Relaxed structures: SnGe

A uniaxial stress strained SnGe along [0001]. Positive strain is tensile. The atoms and the rest of the lattice relaxed, so that the only stress is the imposed one.

SnGe (P63mc), -2.4% uniaxial strain along [0001], relaxed in PBEsol:
{"group": "P6_3mc", "cell": {"a": 4.331, "c": 6.917}, "sites": [["Ge", "2b", "1/3", "2/3", 0.4397], ["Sn", "2b", "1/3", "2/3", 0.0603]]}

SnGe (P63mc), -1.2% uniaxial strain along [0001], relaxed in PBEsol:
{"group": "P6_3mc", "cell": {"a": 4.321, "c": 7.002}, "sites": [["Ge", "2b", "1/3", "2/3", 0.4385], ["Sn", "2b", "1/3", "2/3", 0.0615]]}

SnGe (P63mc), +1.2% uniaxial strain along [0001], relaxed in PBEsol:
{"group": "P6_3mc", "cell": {"a": 4.303, "c": 7.172}, "sites": [["Ge", "2b", "1/3", "2/3", 0.4364], ["Sn", "2b", "1/3", "2/3", 0.0636]]}

SnGe (P63mc), +2.4% uniaxial strain along [0001], relaxed in PBEsol:
{"group": "P6_3mc", "cell": {"a": 4.294, "c": 7.257}, "sites": [["Ge", "2b", "1/3", "2/3", 0.4354], ["Sn", "2b", "1/3", "2/3", 0.0646]]}

SnGe (P63mc), +2.4% uniaxial strain along [0001], other dimensions held, relaxed in PBEsol:
{"group": "P6_3mc", "cell": {"a": 4.313, "c": 7.257}, "sites": [["Ge", "2b", "1/3", "2/3", 0.4358], ["Sn", "2b", "1/3", "2/3", 0.0642]]}
